Relaxed structures: Mg3V2O8

In Mg3V2O8, one Mg atom in 6 (site 2 of 2) was replaced by Ti or Se. All runs used one cell of 26 atoms, in which the atoms and the lattice relaxed.

Ti substituting for Mg (site 2 of 2) in Mg3V2O8 (Cmce), 1 in 6, spin-polarized, relaxed in HSE06:
26
Lattice="-6.051 0 -0.0005 -3.0255 5.7521 -0.0002 -0.0006 0 -8.2499" pbc="T T T"
O -4.397 1.355 -8.189
Mg -3.016 5.69 -8.225
V -6.05 4.379 -7.352
O -5.947 2.787 -6.378
O -5.984 0.127 -6.219
O -3.094 0.127 -6.157
Mg -1.513 1.547 -6.188
Ti -4.539 1.601 -6.188
O -3.131 2.787 -5.997
V -3.027 4.379 -5.023
O -4.681 1.355 -4.186
Mg -6.061 5.69 -4.151
O -1.367 1.361 -4.072
O -7.632 4.372 -4.118
O -4.47 4.424 -4.112
V -6.049 1.398 -3.133
O -6.036 2.84 -2.253
O -3.042 0.014 -2.082
Mg -7.564 4.176 -2.063
Mg -4.538 4.213 -2.063
O -6.034 0.014 -2.043
O -3.041 2.84 -1.872
V -3.028 1.398 -0.993
O -1.659 1.361 -0.053
O -7.496 4.372 -0.008
O -4.607 4.424 -0.014

Ti substituting for Mg (site 2 of 2) in Mg3V2O8 (Cmce), 1 in 6, spin-polarized, relaxed in PBEsol:
26
Lattice="-6.034 0 0.0083 -3.017 5.7232 0.0041 0.0113 0 -8.294" pbc="T T T"
O -7.432 4.358 -8.272
O -4.371 1.353 -8.215
V -6.019 4.352 -7.325
O -5.945 2.838 -6.386
O -5.979 0.087 -6.244
O -3.056 0.087 -6.185
Ti -4.517 1.546 -6.214
Mg -1.5 1.57 -6.218
O -3.089 2.838 -6.042
V -3.015 4.352 -5.104
O -4.663 1.353 -4.214
O -1.39 1.354 -4.136
O -7.636 4.358 -4.149
O -4.418 4.389 -4.141
Mg -6.028 5.708 -4.137
V -6.038 1.372 -3.152
O -6.022 2.83 -2.259
Mg -7.54 4.158 -2.063
Mg -4.523 4.174 -2.067
O -6.043 5.698 -2.097
O -3.002 5.698 -2.038
O -3.023 2.83 -1.876
V -3.007 1.372 -0.982
O -1.621 1.354 -0.006
O -4.627 4.389 0.006
Mg -3.018 5.708 0.002

Ti substituting for Mg (site 2 of 2) in Mg3V2O8 (Cmce), 1 in 6, spin-polarized, relaxed in r2SCAN:
26
Lattice="-6.0404 0 0.0038 -3.0202 5.7422 0.0019 0.0052 0 -8.2688" pbc="T T T"
Mg -3.016 5.698 -8.25
O -4.394 1.354 -8.222
V -6.036 4.367 -7.343
O -5.949 2.818 -6.376
O -5.981 0.116 -6.226
O -3.072 0.116 -6.172
Ti -4.526 1.581 -6.199
Mg -1.506 1.562 -6.201
O -3.104 2.818 -6.022
V -3.017 4.367 -5.054
O -4.659 1.354 -4.175
O -1.383 1.358 -4.1
O -7.616 4.368 -4.126
O -4.453 4.402 -4.121
Mg -6.037 5.698 -4.147
V -6.042 1.388 -3.134
O -6.031 2.838 -2.24
Mg -7.549 4.175 -2.062
Mg -4.529 4.193 -2.064
O -6.049 5.732 -2.089
O -9.049 5.732 -2.035
O -3.027 2.838 -1.889
V -3.016 1.388 -0.994
O -1.634 1.358 -0.032
O -7.482 4.368 0.002
O -4.605 4.402 -0.008

Se substituting for Mg (site 2 of 2) in Mg3V2O8 (Cmce), 1 in 6, relaxed in HSE06:
26
Lattice="-6.0426 0 0.1696 -3.0213 5.7759 0.0848 0.2322 0 -8.6292" pbc="T T T"
O -1.458 1.321 -8.533
O -4.476 4.389 -8.438
O -7.189 4.49 -8.364
V -5.803 4.433 -7.45
O -5.799 2.898 -6.48
Mg -1.337 1.492 -6.43
O -2.943 5.725 -6.42
Se -4.358 1.751 -6.345
O -5.773 5.725 -6.27
O -2.916 2.898 -6.209
V -2.912 4.433 -5.24
O -1.215 1.321 -4.326
O -4.239 4.389 -4.251
Mg -2.9 0.081 -4.215
O -7.569 4.49 -4.156
O -4.575 1.301 -3.603
V -6.037 1.376 -2.93
O -6.078 2.898 -2.146
O -5.864 5.678 -2.095
Mg -4.474 4.123 -2.03
O -3.084 5.678 -1.966
O -2.87 2.898 -1.914
Mg -7.495 4.316 -1.945
V -2.911 1.376 -1.13
O -4.373 1.301 -0.457
Mg -6.048 0.081 0.154

Se substituting for Mg (site 2 of 2) in Mg3V2O8 (Cmce), 1 in 6, relaxed in PBEsol:
26
Lattice="-6.0373 0 0.1476 -3.0187 5.75 0.0738 0.2009 0 -8.6189" pbc="T T T"
O -1.499 1.321 -8.519
O -4.476 4.369 -8.445
O -7.222 4.459 -8.397
V -5.83 4.416 -7.463
O -5.831 2.891 -6.5
Mg -1.359 1.513 -6.427
Se -4.377 1.678 -6.353
O -2.924 5.748 -6.441
O -5.831 5.748 -6.266
O -2.923 2.891 -6.207
V -2.924 4.416 -5.244
O -1.218 1.321 -4.336
O -4.279 4.369 -4.262
Mg -2.902 0.078 -4.217
O -7.57 4.459 -4.162
O -4.546 1.301 -3.644
V -6.031 1.361 -2.955
O -6.08 2.878 -2.145
O -5.869 5.637 -2.107
Mg -4.478 4.094 -2.044
Mg -7.496 4.296 -1.97
O -3.086 5.637 -1.981
O -2.875 2.878 -1.943
V -2.925 1.361 -1.133
O -4.41 1.301 -0.444
Mg -6.054 0.078 0.129

Se substituting for Mg (site 2 of 2) in Mg3V2O8 (Cmce), 1 in 6, relaxed in r2SCAN:
26
Lattice="-6.0305 0 0.1449 -3.0152 5.7834 0.0724 0.197 0 -8.6094" pbc="T T T"
O -1.501 1.323 -8.512
O -4.473 4.39 -8.45
O -7.218 4.493 -8.391
V -5.823 4.443 -7.463
O -5.827 2.908 -6.491
Mg -1.36 1.5 -6.421
O -2.953 5.748 -6.43
Se -4.375 1.751 -6.348
O -5.798 5.748 -6.267
O -2.923 2.908 -6.206
V -2.928 4.443 -5.234
O -1.218 1.323 -4.33
Mg -2.902 0.069 -4.215
O -4.277 4.39 -4.246
O -7.562 4.493 -4.161
O -4.539 1.31 -3.626
V -6.023 1.376 -2.947
O -6.073 2.902 -2.151
O -5.864 5.673 -2.107
Mg -4.474 4.128 -2.044
Mg -7.489 4.318 -1.971
O -3.083 5.673 -1.981
O -2.874 2.902 -1.936
V -2.924 1.376 -1.14
O -4.408 1.31 -0.461
Mg -6.045 0.069 0.128
